Crystal record: PtCuAl3 (I4mm)

This crystal was derived from NiCuAl3 (Imm2; itself made from Al by substitution) by replacing Ni by Pt.

Structure relaxed by PBEsol in the program VASP. Relaxed separately: the machine-learned potential PET-OMat-S.

Computing times, on virtual CPUs of a shared server
Method | k-points | One run
PBEsol (VASP) | 13×13×13 | 1.9 min on 1 CPU
r2SCAN (VASP) | 13×13×13 | 4 min on 4 CPUs
PET-OMat-S | n/a | under 1 s on 1 CPU
One run is the wall time to compute the 5-atom cell from scratch, at fixed geometry with those k-points, plus any analysis of its bands, orbitals and charges, which differs between methods.

A machine-learned potential finds that this structure, once disturbed, distorts and gains at least 36 meV per atom. The density of states is a broadened average over interpolated bands, and can be 20% or more from the value at the Fermi level itself.

Method | Formation energy (eV/atom) | Volume per atom (Å³) | Density of states at E_F (states/eV per atom)
PBEsol | −0.425 | 14.21 | 0.30
PET-OMat-S | −0.417 | 14.54 | n/a

It has no band gap in PBEsol. The force field EAM has no result, as it relaxes the parent to another structure.

At 0 K, PET-OMat-S finds almost no stiffness against one strain.

The crystal is tetragonal (I4mm). Its primitive cell in extended XYZ format, in Å:
5
Lattice="-2.8129 0 0 0 2.8129 0 1.4064 -1.4064 -8.9794" pbc="T T T"
Al -1.406 1.406 -1.872
Al -1.406 1.406 -5.195
Al 0 0 -7.274
Pt 0 0 -0.099
Cu 0 0 -3.518